MgMnBr6 (P312)

This crystal was built from CaMnF6 (P312) by replacing Ca by Mg, then replacing F by Br.

How was it computed?
Structure relaxed by PBEsol in the program VASP. Also run on that structure: G0W0@r2SCAN (VASP) and TASK (GPAW).

Computing times, on virtual CPUs of a shared Intel Xeon server
Method | k-points | One run
PBEsol (VASP) | 5×5×4 | not given
TASK (GPAW) | 5×5×4 | 6 min on 2 CPUs
mTASK (VASP) | 5×5×4 | not given
HSE06 (VASP) | 3×3×3 | not given
G0W0@r2SCAN (VASP) | 3×3×3 | not given
evGW@r2SCAN (VASP) | 2×2×2 | not given
PBEsol+DMFT (w2dynamics) | 6×6×6 | not given
One run is the wall time to compute the 8-atom cell from scratch, at fixed geometry with those k-points, plus any analysis of its bands, orbitals and charges, which differs between methods. Semilocal runs correct the energies, forces and stresses of HSE06 (VASP) for a coarse k-mesh, and a single run's time leaves them out. DMFT's k-points and times are for primitive cells, which can have fewer atoms, and one run covers its bands and all the iterations of its loop.

The G0W0@r2SCAN gap is rough, as its basis and k-mesh aren't fully converged. The formation energy's elemental references include the Br2 molecule and antiferromagnetic fcc Mn. The spins were started parallel, and another order may lie lower.

Where are the atoms?
{"space_group": "P312 (No. 149)", "abc_angstrom": [6.259, 6.259, 5.837], "angles": [90, 90, 120], "sites": [["Br", "6l", 0.0058, 0.3546, 0.2638], ["Mg", "1a", 0, 0, 0], ["Mn", "1d", 0.3333, 0.6667, 0.5]]}

What does the calculation predict?
Property | Method and value
Band gap (eV) | PBEsol gives 0.34, G0W0@r2SCAN gives 1.44, TASK gives 0.13
Formation energy (eV/atom) | PBEsol gives −0.953
Spin moment per atom (μB) | PBEsol gives 0.37, TASK gives 0.38
Volume per atom (Å³) | PBEsol gives 24.75

In PBEsol the valence edge is mainly Br p; the conduction edge is mainly Mn d and Br p. evGW@r2SCAN tends to overestimate gaps. The self-consistent evGW@r2SCAN in the program VASP gives a band gap of 1.86 eV. Dynamical mean-field theory (PBEsol+DMFT in w2dynamics; U = 6.8 eV and J = 0.76 eV on Mn d; a static U of 3 eV on Br p) describes the paramagnet at 600 K. Such results depend on U and J, and a gap is typically 0.6 eV off. The paramagnet is an insulator, whose states are 5% Mn d just below the gap and 40% just above. It has a gap of about 0.8 eV and unscreened d moments of up to 3.3 μB.

What is known of its stability?
At 0 K, WC in the program GPAW finds no imaginary vibration at the zone centre.